Relaxed structures: VNi

Films of VNi were cut with (001), (100), (110) or (101) faces. Each has the bulk's composition, and bare surfaces. Indices refer to the conventional cell of the ordered crystal (P4/nmm). On the cubic axes of the simpler crystal in which V and Ni aren't told apart, (001) is of the type {100}, (100) is of the type {100}, (110) is of the type {110} and (101) is of the type {210}. The in-plane lattice was held at the bulk's, and all atoms relaxed.

The (001) surface of VNi (P4/nmm), 10.8 Å film, spin-polarized, relaxed in r2SCAN:
8
Lattice="2.946 0 0 0 2.946 0 0 0 22.2374" pbc="T T F"
V 1.473 0 6.465
Ni 0 1.473 7.724
Ni 1.473 0 9.093
V 0 1.473 10.336
V 1.473 0 11.901
Ni 0 1.473 13.144
Ni 1.473 0 14.514
V 0 1.473 15.772

The (001) surface of VNi (P4/nmm), 10.8 Å film, spin-polarized, relaxed in PBEsol:
8
Lattice="2.9388 0 0 0 2.9388 0 0 0 22.2374" pbc="T T F"
V 1.469 0 6.545
Ni 0 1.469 7.738
Ni 1.469 0 9.095
V 0 1.469 10.346
V 1.469 0 11.892
Ni 0 1.469 13.143
Ni 1.469 0 14.499
V 0 1.469 15.693

The (001) surface of VNi (P4/nmm), 10.8 Å film, spin-polarized, relaxed in r2SCAN+rVV10:
8
Lattice="2.9376 0 0 0 2.9376 0 0 0 22.2374" pbc="T T F"
V 1.469 0 6.473
Ni 0 1.469 7.733
Ni 1.469 0 9.097
V 0 1.469 10.338
V 1.469 0 11.9
Ni 0 1.469 13.141
Ni 1.469 0 14.505
V 0 1.469 15.765

The (100) surface of VNi (P4/nmm), 8.8 Å film, relaxed in r2SCAN:
12
Lattice="2.946 0 0 0 5.4359 0 0 0 20.3461" pbc="T T F"
Ni 0 2.024 6.569
V 0 4.852 6.601
V 1.473 0.786 7.942
Ni 1.473 3.428 7.882
Ni 0 2.043 9.441
V 0 4.627 9.436
V 1.473 0.809 10.91
Ni 1.473 3.393 10.905
V 0 4.65 12.404
Ni 0 2.008 12.464
V 1.473 0.584 13.745
Ni 1.473 3.412 13.777

The (100) surface of VNi (P4/nmm), 8.8 Å film, relaxed in PBEsol:
12
Lattice="2.9388 0 0 0 5.392 0 0 0 20.3461" pbc="T T F"
Ni 0 2.011 6.574
V 0 4.808 6.607
V 1.469 0.778 7.949
Ni 1.469 3.399 7.895
Ni 0 2.029 9.44
V 0 4.595 9.437
V 1.469 0.797 10.909
Ni 1.469 3.363 10.907
V 0 4.614 12.397
Ni 0 1.993 12.452
V 1.469 0.584 13.739
Ni 1.469 3.381 13.772

The (100) surface of VNi (P4/nmm), 8.8 Å film, relaxed in r2SCAN+rVV10:
12
Lattice="2.9376 0 0 0 5.422 0 0 0 20.3461" pbc="T T F"
Ni 0 2.023 6.574
V 0 4.833 6.6
V 1.469 0.785 7.947
Ni 1.469 3.418 7.891
Ni 0 2.038 9.442
V 0 4.616 9.438
V 1.469 0.806 10.909
Ni 1.469 3.384 10.904
V 0 4.637 12.399
Ni 0 2.004 12.455
V 1.469 0.589 13.746
Ni 1.469 3.399 13.772

The (110) surface of VNi (P4/nmm), 10.4 Å film, relaxed in r2SCAN:
20
Lattice="5.4359 0 0 0 4.1662 0 0 0 21.3111" pbc="T T F"
V 0.812 1.042 6.535
V 4.624 3.125 6.535
Ni 3.465 1.042 6.557
Ni 1.971 3.125 6.557
Ni 2.018 1.042 8.575
V 4.662 1.042 8.556
V 0.774 3.125 8.556
Ni 3.418 3.125 8.575
V 0.791 1.042 10.656
Ni 3.412 1.042 10.656
Ni 2.024 3.125 10.656
V 4.645 3.125 10.656
Ni 2.018 1.042 12.736
Ni 3.418 3.125 12.736
V 4.662 1.042 12.755
V 0.774 3.125 12.755
V 0.812 1.042 14.776
Ni 3.465 1.042 14.754
Ni 1.971 3.125 14.754
V 4.624 3.125 14.776

The (110) surface of VNi (P4/nmm), 10.4 Å film, relaxed in PBEsol:
20
Lattice="5.392 0 0 0 4.156 0 0 0 21.3111" pbc="T T F"
V 0.796 1.039 6.544
V 4.596 3.117 6.544
Ni 3.431 1.039 6.562
Ni 1.961 3.117 6.562
Ni 2.004 1.039 8.579
V 4.626 1.039 8.561
V 0.766 3.117 8.561
Ni 3.388 3.117 8.579
V 0.78 1.039 10.656
Ni 3.381 1.039 10.656
Ni 2.011 3.117 10.656
V 4.612 3.117 10.656
Ni 2.004 1.039 12.732
Ni 3.388 3.117 12.732
V 4.626 1.039 12.75
V 0.766 3.117 12.75
Ni 3.431 1.039 14.749
Ni 1.961 3.117 14.749
V 0.796 1.039 14.767
V 4.596 3.117 14.767

The (110) surface of VNi (P4/nmm), 10.4 Å film, relaxed in r2SCAN+rVV10:
20
Lattice="5.422 0 0 0 4.1544 0 0 0 21.3111" pbc="T T F"
V 0.811 1.039 6.539
V 4.611 3.116 6.539
Ni 3.453 1.039 6.566
Ni 1.969 3.116 6.566
Ni 2.014 1.039 8.58
V 4.65 1.039 8.562
V 0.772 3.116 8.562
Ni 3.408 3.116 8.58
V 0.789 1.039 10.656
Ni 3.401 1.039 10.656
Ni 2.021 3.116 10.656
V 4.633 3.116 10.656
Ni 2.014 1.039 12.731
V 4.65 1.039 12.75
V 0.772 3.116 12.75
Ni 3.408 3.116 12.731
Ni 3.453 1.039 14.745
Ni 1.969 3.116 14.745
V 0.811 1.039 14.772
V 4.611 3.116 14.772

The (101) surface of VNi (P4/nmm), 10.3 Å film, relaxed in r2SCAN:
16
Lattice="6.1829 0 0 0 2.946 0 0 0 22.6888" pbc="T T F"
Ni 1.752 1.473 6.568
V 0.007 0 7.239
V 4.116 1.473 7.736
Ni 2.268 0 8.446
Ni 0.348 1.473 9.124
V 4.729 0 9.745
V 2.651 1.473 10.328
Ni 0.877 0 11.057
Ni 5.122 1.473 11.632
V 3.347 0 12.361
V 1.27 1.473 12.944
Ni 5.651 0 13.565
Ni 3.731 1.473 14.243
V 1.883 0 14.953
V 5.992 1.473 15.45
Ni 4.247 0 16.121

The (101) surface of VNi (P4/nmm), 10.3 Å film, relaxed in PBEsol:
16
Lattice="6.1409 0 0 0 2.9388 0 0 0 22.6888" pbc="T T F"
Ni 1.765 1.469 6.594
V 0.017 0 7.244
V 4.107 1.469 7.748
Ni 2.269 0 8.462
Ni 0.359 1.469 9.131
V 4.702 0 9.744
V 2.643 1.469 10.337
Ni 0.869 0 11.059
Ni 5.088 1.469 11.63
V 3.315 0 12.352
V 1.256 1.469 12.945
Ni 5.599 0 13.558
Ni 3.689 1.469 14.226
V 1.851 0 14.94
V 5.941 1.469 15.445
Ni 4.192 0 16.095

The (101) surface of VNi (P4/nmm), 10.3 Å film, relaxed in r2SCAN+rVV10:
16
Lattice="6.1667 0 0 0 2.9376 0 0 0 22.6888" pbc="T T F"
Ni 1.757 1.469 6.575
V 0.01 0 7.244
V 4.104 1.469 7.74
Ni 2.26 0 8.455
Ni 0.348 1.469 9.131
V 4.717 0 9.748
V 2.645 1.469 10.331
Ni 0.873 0 11.058
Ni 5.11 1.469 11.631
V 3.338 0 12.358
V 1.266 1.469 12.941
Ni 5.635 0 13.558
Ni 3.723 1.469 14.234
V 1.879 0 14.949
V 5.973 1.469 15.445
Ni 4.226 0 16.114
